Relaxed structures: SiC

In SiC, one Si atom in 27 was replaced by B, P or In. All runs used one cell of 54 atoms, in which the atoms and the lattice relaxed.

P substituting for Si in SiC (F-43m), 1 in 27, spin-polarized, relaxed in PBE (VASP):
{"group": "F-43m", "cell": {"a": 13.116}, "sites": [["C", "4a", 0, 0, 0], ["C", "16e", 0.1667, 0.1667, 0.6667], ["C", "16e", 0.1692, 0.1692, 0.3308], ["C", "24f", 0, 0, 0.3336], ["C", "48h", 0.0002, 0.1667, 0.8333], ["P", "4c", 0.25, 0.25, 0.25], ["Si", "16e", 0.0832, 0.0832, 0.9168], ["Si", "16e", 0.0835, 0.0835, 0.5835], ["Si", "24g", 0.0836, 0.25, 0.75], ["Si", "48h", 0.0829, 0.0829, 0.2487]]}

In substituting for Si in SiC (F-43m), 1 in 27, spin-polarized, relaxed in PBE (VASP):
{"group": "F-43m", "cell": {"a": 13.22}, "sites": [["C", "4a", 0, 0, 0], ["C", "16e", 0.1568, 0.1568, 0.3432], ["C", "16e", 0.1667, 0.1667, 0.6667], ["C", "24f", 0, 0, 0.3334], ["C", "48h", 0.0001, 0.1667, 0.1667], ["In", "4c", 0.25, 0.25, 0.25], ["Si", "16e", 0.0833, 0.0833, 0.9167], ["Si", "16e", 0.0833, 0.0833, 0.5833], ["Si", "24g", 0.0832, 0.25, 0.75], ["Si", "48h", 0.0821, 0.0821, 0.2505]]}
